Relaxed structures: WSSe

Biaxial strain was applied to WSSe in the (100) plane. Positive strain is tensile. Indices refer to the conventional cell of the ordered crystal (Cm). On the hexagonal axes of the simpler crystal in which S and Se aren't told apart, (100) is of the type {0001}. The atoms and the rest of the lattice relaxed, so that the only stress is the imposed one.

WSSe (Cm), -1.6% biaxial strain in the (100) plane, relaxed in PBE+D3(BJ) (VASP):
{"group": "Cm", "cell": {"a": 25.746, "b": 3.165, "c": 5.476, "beta": 102.2}, "sites": [["S", "2a", 0.0649, 0.5, 0.8984], ["S", "2a", 0.1891, 0, 0.5227], ["S", "2a", 0.1903, 0.5, 0.0216], ["S", "2a", 0.3106, 0, 0.9782], ["Se", "2a", 0.0584, 0, 0.3917], ["Se", "2a", 0.3037, 0.5, 0.4709], ["Se", "2a", 0.4412, 0.5, 0.6082], ["Se", "2a", 0.442, 0, 0.1082], ["W", "2a", 0.1273, 0, 0.7963], ["W", "2a", 0.1275, 0.5, 0.2912], ["W", "2a", 0.3725, 0, 0.7082], ["W", "2a", 0.3726, 0.5, 0.2043]]}

WSSe (Cm), -0.8% biaxial strain in the (100) plane, relaxed in PBE+D3(BJ) (VASP):
{"group": "Cm", "cell": {"a": 25.682, "b": 3.19, "c": 5.521, "beta": 102.31}, "sites": [["S", "2a", 0.0651, 0.5, 0.8986], ["S", "2a", 0.1889, 0, 0.5224], ["S", "2a", 0.1901, 0.5, 0.0213], ["S", "2a", 0.3108, 0, 0.9786], ["Se", "2a", 0.0586, 0, 0.3921], ["Se", "2a", 0.3039, 0.5, 0.4713], ["Se", "2a", 0.4409, 0.5, 0.6078], ["Se", "2a", 0.4418, 0, 0.108], ["W", "2a", 0.1274, 0, 0.7965], ["W", "2a", 0.1275, 0.5, 0.2909], ["W", "2a", 0.3725, 0, 0.7085], ["W", "2a", 0.3726, 0.5, 0.204]]}

WSSe (Cm), +0.8% biaxial strain in the (100) plane, relaxed in PBE+D3(BJ) (VASP):
{"group": "Cm", "cell": {"a": 25.558, "b": 3.242, "c": 5.61, "beta": 102.56}, "sites": [["S", "2a", 0.1889, 0.5, 0.021], ["S", "2a", 0.3102, 0, 0.9791], ["S", "2a", 0.3116, 0.5, 0.4781], ["S", "2a", 0.4346, 0, 0.101], ["Se", "2a", 0.0585, 0.5, 0.8923], ["Se", "2a", 0.0596, 0, 0.3929], ["Se", "2a", 0.1956, 0, 0.5282], ["Se", "2a", 0.441, 0.5, 0.6074], ["W", "2a", 0.1274, 0, 0.7965], ["W", "2a", 0.1275, 0.5, 0.291], ["W", "2a", 0.3725, 0, 0.7095], ["W", "2a", 0.3726, 0.5, 0.203]]}

WSSe (Cm), +1.6% biaxial strain in the (100) plane, relaxed in PBE+D3(BJ) (VASP):
{"group": "Cm", "cell": {"a": 25.499, "b": 3.267, "c": 5.654, "beta": 102.69}, "sites": [["S", "2a", 0.0655, 0.5, 0.8992], ["S", "2a", 0.1882, 0, 0.5218], ["S", "2a", 0.1897, 0.5, 0.0208], ["S", "2a", 0.3113, 0, 0.9792], ["Se", "2a", 0.0592, 0, 0.3929], ["Se", "2a", 0.3046, 0.5, 0.4719], ["Se", "2a", 0.4402, 0.5, 0.6068], ["Se", "2a", 0.4414, 0, 0.1076], ["W", "2a", 0.1274, 0, 0.7973], ["W", "2a", 0.1275, 0.5, 0.2903], ["W", "2a", 0.3725, 0, 0.7093], ["W", "2a", 0.3726, 0.5, 0.2032]]}

WSSe (Cm), +1.6% biaxial strain in the (100) plane, other dimensions held, relaxed in PBE+D3(BJ) (VASP):
{"group": "Cm", "cell": {"a": 25.638, "b": 3.267, "c": 5.654, "beta": 102.63}, "sites": [["S", "2a", 0.0659, 0.5, 0.8994], ["S", "2a", 0.1879, 0, 0.5214], ["S", "2a", 0.1893, 0.5, 0.0206], ["S", "2a", 0.3117, 0, 0.9795], ["Se", "2a", 0.0595, 0, 0.3932], ["Se", "2a", 0.305, 0.5, 0.4722], ["Se", "2a", 0.4399, 0.5, 0.6064], ["Se", "2a", 0.441, 0, 0.1073], ["W", "2a", 0.1273, 0, 0.7972], ["W", "2a", 0.1275, 0.5, 0.2903], ["W", "2a", 0.3725, 0, 0.7093], ["W", "2a", 0.3726, 0.5, 0.2032]]}
